Relaxed structures: Au3CuIn

Superlattices of Au3CuIn and Au3PdIn were built with (0001) interfaces. Each has n planes of Cu and then n of Pd, and n was varied. Each stands free: its atoms and lattice relaxed, so the two kinds of layer share one in-plane lattice. The two pure crystals are given unstrained, in the same structure.

Au3CuIn (P3m1), unstable to distortion according to a learned potential, relaxed in PBEsol (Quantum ESPRESSO):
{"group": "P3m1", "cell": {"a": 4.46, "c": 5.439}, "sites": [["Au", "1a", 0, 0, 0.822], ["Au", "1b", "1/3", "2/3", 0.0267], ["Au", "1c", "2/3", "1/3", 0.1749], ["Cu", "1a", 0, 0, 0.3254], ["In", "1c", "2/3", "1/3", 0.651]]}

Au6CuPdIn2 (P3m1), 1 + 1 superlattice, unstable to distortion according to a learned potential, relaxed in r2SCAN (VASP):
{"group": "P3m1", "cell": {"a": 4.483, "c": 11.237}, "sites": [["Au", "1a", 0, 0, 0.4204], ["Au", "1a", 0, 0, 0.9049], ["Au", "1b", "1/3", "2/3", 0.0797], ["Au", "1b", "1/3", "2/3", 0.5873], ["Au", "1c", "2/3", "1/3", 0.0103], ["Au", "1c", "2/3", "1/3", 0.5203], ["Cu", "1a", 0, 0, 0.6641], ["In", "1b", "1/3", "2/3", 0.317], ["In", "1b", "1/3", "2/3", 0.8212], ["Pd", "1a", 0, 0, 0.1748]]}

Au6CuPdIn2 (P3m1), 1 + 1 superlattice, unstable to distortion according to a learned potential, relaxed in PBEsol (Quantum ESPRESSO):
{"group": "P3m1", "cell": {"a": 4.452, "c": 11.04}, "sites": [["Au", "1a", 0, 0, 0.4214], ["Au", "1a", 0, 0, 0.9079], ["Au", "1b", "1/3", "2/3", 0.0787], ["Au", "1b", "1/3", "2/3", 0.585], ["Au", "1c", "2/3", "1/3", 0.0112], ["Au", "1c", "2/3", "1/3", 0.5185], ["Cu", "1a", 0, 0, 0.6656], ["In", "1b", "1/3", "2/3", 0.3178], ["In", "1b", "1/3", "2/3", 0.8209], ["Pd", "1a", 0, 0, 0.173]]}

Au6CuPdIn2 (P3m1), 2 + 2 superlattice, unstable to distortion according to a learned potential, relaxed in r2SCAN (VASP):
{"group": "P3m1", "cell": {"a": 4.496, "c": 22.338}, "sites": [["Au", "1a", 0, 0, 0.2089], ["Au", "1a", 0, 0, 0.4623], ["Au", "1a", 0, 0, 0.7039], ["Au", "1a", 0, 0, 0.9506], ["Au", "1b", "1/3", "2/3", 0.0384], ["Au", "1b", "1/3", "2/3", 0.2893], ["Au", "1b", "1/3", "2/3", 0.5448], ["Au", "1b", "1/3", "2/3", 0.7929], ["Au", "1c", "2/3", "1/3", 0.0031], ["Au", "1c", "2/3", "1/3", 0.2601], ["Au", "1c", "2/3", "1/3", 0.5132], ["Au", "1c", "2/3", "1/3", 0.7559], ["Cu", "1a", 0, 0, 0.5837], ["Cu", "1a", 0, 0, 0.8291], ["In", "1b", "1/3", "2/3", 0.1575], ["In", "1b", "1/3", "2/3", 0.4092], ["In", "1b", "1/3", "2/3", 0.6624], ["In", "1b", "1/3", "2/3", 0.9099], ["Pd", "1a", 0, 0, 0.0855], ["Pd", "1a", 0, 0, 0.3393]]}

Au6CuPdIn2 (P3m1), 2 + 2 superlattice, unstable to distortion according to a learned potential, relaxed in PBEsol (Quantum ESPRESSO):
{"group": "P3m1", "cell": {"a": 4.459, "c": 22.001}, "sites": [["Au", "1a", 0, 0, 0.2094], ["Au", "1a", 0, 0, 0.4628], ["Au", "1a", 0, 0, 0.7052], ["Au", "1a", 0, 0, 0.952], ["Au", "1b", "1/3", "2/3", 0.0381], ["Au", "1b", "1/3", "2/3", 0.289], ["Au", "1b", "1/3", "2/3", 0.5437], ["Au", "1b", "1/3", "2/3", 0.7922], ["Au", "1c", "2/3", "1/3", 0.0036], ["Au", "1c", "2/3", "1/3", 0.2595], ["Au", "1c", "2/3", "1/3", 0.512], ["Au", "1c", "2/3", "1/3", 0.7557], ["Cu", "1a", 0, 0, 0.5842], ["Cu", "1a", 0, 0, 0.8296], ["In", "1b", "1/3", "2/3", 0.1578], ["In", "1b", "1/3", "2/3", 0.4095], ["In", "1b", "1/3", "2/3", 0.6621], ["In", "1b", "1/3", "2/3", 0.9099], ["Pd", "1a", 0, 0, 0.0848], ["Pd", "1a", 0, 0, 0.3388]]}

Au3PdIn (P3m1), unstable to distortion according to a learned potential, relaxed in PBEsol (Quantum ESPRESSO):
{"group": "P3m1", "cell": {"a": 4.45, "c": 5.586}, "sites": [["Au", "1a", 0, 0, 0.8383], ["Au", "1b", "1/3", "2/3", 0.0364], ["Au", "1c", "2/3", "1/3", 0.15], ["In", "1c", "2/3", "1/3", 0.6255], ["Pd", "1a", 0, 0, 0.3498]]}
